Relaxed structures: Nb2As3P

Films of Nb2As3P with (010) faces were cut to different thicknesses. Each has the bulk's composition, and bare surfaces. Indices refer to the conventional cell of the ordered crystal (Cm). The in-plane lattice was held at the bulk's, and all atoms relaxed.

Nb2As3P (Cm), relaxed in r2SCAN:
{"group": "Cm", "cell": {"a": 9.244, "b": 3.381, "c": 7.788, "beta": 119.03}, "sites": [["As", "2a", 0.0959, 0.5, 0.8961], ["As", "2a", 0.1404, 0, 0.5293], ["As", "2a", 0.3583, 0.5, 0.4719], ["Nb", "2a", 0.1556, 0, 0.1944], ["Nb", "2a", 0.3439, 0.5, 0.8084], ["P", "2a", 0.4059, 0, 0.0999]]}

Nb2As3P (Cm), relaxed in PBEsol:
{"group": "Cm", "cell": {"a": 9.202, "b": 3.327, "c": 7.724, "beta": 118.95}, "sites": [["As", "2a", 0.0963, 0.5, 0.8933], ["As", "2a", 0.141, 0, 0.529], ["As", "2a", 0.3579, 0.5, 0.4725], ["Nb", "2a", 0.1549, 0, 0.1936], ["Nb", "2a", 0.3445, 0.5, 0.8093], ["P", "2a", 0.4053, 0, 0.1023]]}

Nb2As3P (Cm), relaxed in r2SCAN+D3(BJ):
{"group": "Cm", "cell": {"a": 9.199, "b": 3.357, "c": 7.743, "beta": 119.0}, "sites": [["As", "2a", 0.0959, 0.5, 0.895], ["As", "2a", 0.1402, 0, 0.5292], ["As", "2a", 0.3586, 0.5, 0.472], ["Nb", "2a", 0.1557, 0, 0.1944], ["Nb", "2a", 0.3438, 0.5, 0.8083], ["P", "2a", 0.4058, 0, 0.1011]]}

The (010) surface of Nb2As3P (Cm), 5.0 Å film, relaxed in r2SCAN:
18
Lattice="8.7298 -0.0152 0 -2.9316 7.2154 0 0 0 16.3265" pbc="T T F"
As 0.494 6.275 6.264
As 5.187 0.814 6.352
Nb 4.393 3.379 6.541
As 5.517 5.664 6.506
Nb 1.475 3.902 6.773
P 0.234 1.613 7.037
Nb 7.084 0.29 8.163
As 2.954 1.993 8.163
As 6.264 2.821 8.163
As -0.6 4.485 8.163
P 3.345 4.996 8.163
Nb -1.466 6.922 8.163
P 0.234 1.613 9.289
Nb 1.475 3.902 9.553
Nb 4.393 3.379 9.786
As 5.517 5.664 9.821
As 5.187 0.814 9.975
As 0.494 6.275 10.062

The (010) surface of Nb2As3P (Cm), 5.0 Å film, relaxed in PBEsol:
18
Lattice="8.6906 0.0001 0 -2.9059 7.156 0 0 0 16.3265" pbc="T T F"
As 0.48 6.2 6.308
As 5.147 0.83 6.405
Nb 4.366 3.372 6.542
As 5.525 5.631 6.548
Nb 1.504 3.852 6.772
P 0.227 1.622 7.03
Nb 7.06 0.308 8.163
As 2.959 1.959 8.163
As 6.24 2.822 8.163
As -0.564 4.456 8.163
P 3.33 4.973 8.163
Nb -1.46 6.874 8.163
P 0.227 1.622 9.296
Nb 1.504 3.852 9.554
Nb 4.366 3.372 9.784
As 5.525 5.631 9.778
As 5.147 0.83 9.922
As 0.48 6.2 10.019

The (010) surface of Nb2As3P (Cm), 5.0 Å film, relaxed in r2SCAN+D3(BJ):
18
Lattice="8.6885 -0.0105 0 -2.9139 7.1736 0 0 0 16.3265" pbc="T T F"
As 5.171 0.818 6.34
As 0.495 6.245 6.258
Nb 4.376 3.365 6.54
As 5.498 5.642 6.5
Nb 1.463 3.878 6.752
P 0.235 1.595 7.03
Nb 7.05 0.289 8.163
As 2.929 1.991 8.163
As 6.239 2.809 8.163
As -0.585 4.444 8.163
P 3.308 4.969 8.163
Nb -1.443 6.878 8.163
P 0.235 1.595 9.296
Nb 1.463 3.878 9.574
Nb 4.376 3.365 9.786
As 5.498 5.642 9.827
As 5.171 0.818 9.987
As 0.495 6.245 10.068

The (010) surface of Nb2As3P (Cm), 6.7 Å film, relaxed in r2SCAN:
24
Lattice="8.7298 -0.0152 0 -2.9316 7.2154 0 0 0 17.9898" pbc="T T F"
As 5.227 0.839 6.367
As 0.554 6.339 6.37
As 5.417 5.59 6.467
P 0.377 1.648 6.641
Nb 4.365 3.313 6.641
Nb 1.417 3.869 6.672
Nb 7.273 0.298 8.056
P 3.236 5.016 8.145
Nb -1.474 6.938 8.069
As 2.606 2.127 8.206
As 6.311 2.832 8.173
As -0.518 4.393 8.195
As 5.312 0.778 9.795
P 0.337 1.416 9.845
As 5.505 5.727 9.784
As 0.48 6.447 9.817
Nb 4.357 3.323 9.921
Nb 1.442 3.913 9.934
Nb 7.247 0.254 11.317
P 3.276 5.248 11.349
Nb -1.466 6.928 11.349
As 2.518 1.99 11.523
As 6.385 2.723 11.62
As -0.604 4.455 11.623

The (010) surface of Nb2As3P (Cm), 6.7 Å film, relaxed in PBEsol:
24
Lattice="8.6906 0.0001 0 -2.9059 7.156 0 0 0 17.9898" pbc="T T F"
As 5.209 0.858 6.431
As 0.562 6.281 6.435
As 5.432 5.556 6.516
P 0.356 1.641 6.693
Nb 4.334 3.307 6.66
Nb 1.43 3.837 6.695
Nb 7.246 0.309 8.077
Nb -1.46 6.878 8.087
As 2.613 2.089 8.222
As 6.284 2.816 8.174
As -0.511 4.358 8.2
P 3.214 5.005 8.172
As 5.287 0.78 9.789
P 0.322 1.427 9.818
As 5.505 5.668 9.768
As 0.485 6.394 9.816
Nb 4.338 3.3 9.903
Nb 1.448 3.887 9.912
Nb 7.228 0.259 11.294
P 3.248 5.219 11.297
Nb -1.464 6.885 11.33
As 2.54 1.978 11.473
As 6.361 2.704 11.555
As -0.589 4.436 11.559

The (010) surface of Nb2As3P (Cm), 6.7 Å film, relaxed in r2SCAN+D3(BJ):
24
Lattice="8.6885 -0.0105 0 -2.9139 7.1736 0 0 0 17.9898" pbc="T T F"
As 5.206 0.836 6.367
As 0.551 6.305 6.369
As 5.409 5.564 6.465
P 0.366 1.637 6.64
Nb 4.345 3.302 6.638
Nb 1.412 3.846 6.668
Nb 7.237 0.298 8.059
P 3.216 4.994 8.148
Nb -1.462 6.898 8.072
As 2.601 2.113 8.207
As 6.283 2.821 8.175
As -0.515 4.365 8.198
As 5.287 0.773 9.792
P 0.329 1.413 9.841
As 5.488 5.695 9.783
As 0.482 6.413 9.815
Nb 4.339 3.306 9.918
Nb 1.435 3.89 9.931
Nb 7.213 0.254 11.322
P 3.253 5.218 11.35
Nb -1.456 6.894 11.352
As 2.521 1.983 11.525
As 6.352 2.713 11.621
As -0.595 4.428 11.623

The (010) surface of Nb2As3P (Cm), 8.3 Å film, relaxed in r2SCAN:
30
Lattice="8.7298 -0.0152 0 -2.9316 7.2154 0 0 0 19.6531" pbc="T T F"
As 5.24 0.829 6.33
As 0.527 6.345 6.329
As 5.428 5.604 6.475
P 0.371 1.646 6.633
Nb 4.395 3.323 6.612
Nb 1.397 3.86 6.637
Nb 7.249 0.284 8.086
As 2.633 2.112 8.137
As 6.34 2.806 8.132
As -0.536 4.427 8.146
P 3.218 5.011 8.114
Nb -1.474 6.947 8.096
As 5.305 0.762 9.827
P 0.273 1.38 9.827
Nb 4.356 3.327 9.827
Nb 1.465 3.904 9.827
As 5.508 5.79 9.827
As 0.491 6.454 9.827
As 2.633 2.112 11.516
As 6.34 2.806 11.521
As -0.536 4.427 11.507
P 3.218 5.011 11.539
Nb 7.249 0.284 11.567
Nb -1.474 6.947 11.557
P 0.371 1.646 13.02
Nb 4.395 3.323 13.041
Nb 1.397 3.86 13.016
As 5.428 5.604 13.178
As 5.24 0.829 13.323
As 0.527 6.345 13.324

The (010) surface of Nb2As3P (Cm), 8.3 Å film, relaxed in PBEsol:
30
Lattice="8.6906 0.0001 0 -2.9059 7.156 0 0 0 19.6531" pbc="T T F"
As 5.214 0.838 6.425
As 0.528 6.289 6.416
As 5.452 5.569 6.54
Nb 4.371 3.314 6.648
P 0.337 1.643 6.717
Nb 1.412 3.832 6.679
Nb 7.222 0.299 8.124
P 3.209 4.995 8.149
Nb -1.464 6.889 8.136
As 2.641 2.075 8.166
As 6.315 2.796 8.155
As -0.526 4.394 8.172
As 5.274 0.776 9.827
P 0.267 1.399 9.827
Nb 4.338 3.304 9.827
Nb 1.474 3.875 9.827
As 5.495 5.73 9.827
As 0.502 6.392 9.827
Nb 7.222 0.299 11.53
As 2.641 2.075 11.487
As 6.315 2.796 11.498
As -0.526 4.394 11.481
P 3.209 4.995 11.504
Nb -1.464 6.889 11.518
P 0.337 1.643 12.936
Nb 4.371 3.314 13.005
Nb 1.412 3.832 12.974
As 5.452 5.569 13.113
As 5.214 0.838 13.228
As 0.528 6.289 13.238

The (010) surface of Nb2As3P (Cm), 8.3 Å film, relaxed in r2SCAN+D3(BJ):
30
Lattice="8.6885 -0.0105 0 -2.9139 7.1736 0 0 0 19.6531" pbc="T T F"
As 5.22 0.828 6.331
As 0.525 6.315 6.333
As 5.423 5.575 6.475
P 0.359 1.638 6.637
Nb 4.375 3.311 6.612
Nb 1.392 3.841 6.635
Nb 7.216 0.284 8.091
As 2.623 2.098 8.138
As 6.31 2.793 8.138
P 3.198 4.99 8.12
Nb -1.462 6.906 8.102
As -0.533 4.398 8.153
As 5.278 0.759 9.827
P 0.269 1.378 9.827
Nb 4.335 3.311 9.827
Nb 1.46 3.879 9.827
As 5.49 5.752 9.827
As 0.494 6.416 9.827
As 2.623 2.098 11.515
As 6.31 2.793 11.515
As -0.533 4.398 11.5
P 3.198 4.99 11.534
Nb 7.216 0.284 11.562
Nb -1.462 6.906 11.551
P 0.359 1.638 13.016
Nb 4.375 3.311 13.041
Nb 1.392 3.841 13.018
As 5.423 5.575 13.178
As 5.22 0.828 13.322
As 0.525 6.315 13.32

The (010) surface of Nb2As3P (Cm), 10.0 Å film, relaxed in r2SCAN:
36
Lattice="8.7298 -0.0152 0 -2.9316 7.2154 0 0 0 21.3163" pbc="T T F"
As 5.227 0.836 6.336
As 0.542 6.332 6.323
As 5.437 5.61 6.46
P 0.358 1.631 6.632
Nb 4.386 3.335 6.611
Nb 1.401 3.845 6.636
Nb 7.242 0.29 8.063
As 2.645 2.115 8.148
As 6.336 2.81 8.126
As -0.539 4.423 8.133
P 3.203 5.013 8.111
Nb -1.46 6.946 8.072
As 5.287 0.792 9.801
P 0.266 1.397 9.795
Nb 4.362 3.334 9.845
Nb 1.443 3.894 9.845
As 5.53 5.769 9.768
As 0.518 6.428 9.796
Nb 7.274 0.279 11.471
As 2.631 2.169 11.548
As 6.349 2.812 11.521
As -0.543 4.407 11.516
P 3.165 4.997 11.521
Nb -1.469 6.95 11.472
As 5.291 0.808 13.184
P 0.304 1.413 13.205
Nb 4.37 3.331 13.244
As 5.544 5.715 13.169
As 0.505 6.426 13.19
Nb 1.412 3.905 13.253
Nb 7.231 0.23 14.68
P 3.257 5.231 14.684
Nb -1.445 6.95 14.705
As 2.538 2.01 14.857
As 6.372 2.717 14.993
As -0.604 4.451 14.981

The (010) surface of Nb2As3P (Cm), 10.0 Å film, relaxed in PBEsol:
36
Lattice="8.6906 0.0001 0 -2.9059 7.156 0 0 0 21.3163" pbc="T T F"
As 5.215 0.865 6.412
As 0.551 6.277 6.416
As 5.484 5.563 6.543
P 0.31 1.638 6.722
Nb 4.36 3.336 6.656
Nb 1.405 3.813 6.683
Nb 7.223 0.302 8.117
Nb -1.448 6.884 8.125
As 2.65 2.083 8.184
As 6.303 2.795 8.165
As -0.529 4.385 8.18
P 3.173 4.999 8.161
As 5.259 0.806 9.812
P 0.263 1.41 9.801
As 5.522 5.705 9.781
As 0.532 6.364 9.813
Nb 4.333 3.315 9.861
Nb 1.456 3.865 9.86
Nb 7.254 0.287 11.456
As 2.629 2.127 11.535
As 6.331 2.786 11.503
As -0.539 4.384 11.505
P 3.155 4.988 11.515
Nb -1.465 6.893 11.455
As 5.269 0.807 13.136
As 5.543 5.661 13.133
P 0.281 1.421 13.155
Nb 4.35 3.306 13.191
Nb 1.425 3.88 13.199
As 0.505 6.373 13.151
Nb 7.203 0.235 14.633
P 3.202 5.216 14.594
Nb -1.438 6.914 14.661
As 2.592 1.985 14.773
As 6.349 2.699 14.9
As -0.584 4.443 14.904

The (010) surface of Nb2As3P (Cm), 10.0 Å film, relaxed in r2SCAN+D3(BJ):
36
Lattice="8.6885 -0.0105 0 -2.9139 7.1736 0 0 0 21.3163" pbc="T T F"
As 5.207 0.836 6.343
As 0.54 6.3 6.334
As 5.435 5.58 6.466
P 0.342 1.626 6.64
Nb 4.366 3.324 6.617
Nb 1.395 3.823 6.641
Nb 7.21 0.289 8.075
As 6.306 2.798 8.141
As -0.535 4.395 8.15
P 3.182 4.992 8.125
Nb -1.45 6.906 8.085
As 2.638 2.101 8.156
As 5.26 0.79 9.803
P 0.262 1.397 9.796
Nb 4.341 3.318 9.849
Nb 1.44 3.871 9.849
As 5.51 5.732 9.772
As 0.523 6.389 9.8
Nb 7.241 0.279 11.467
As 2.623 2.151 11.544
As 6.324 2.797 11.517
As -0.542 4.382 11.513
P 3.15 4.978 11.52
Nb -1.46 6.91 11.467
As 5.266 0.803 13.166
P 0.295 1.411 13.192
Nb 4.351 3.314 13.231
Nb 1.409 3.881 13.242
As 5.525 5.682 13.16
As 0.505 6.39 13.175
Nb 7.196 0.231 14.675
P 3.229 5.208 14.676
Nb -1.436 6.916 14.699
As 2.548 1.998 14.85
As 6.341 2.708 14.982
As -0.594 4.428 14.974
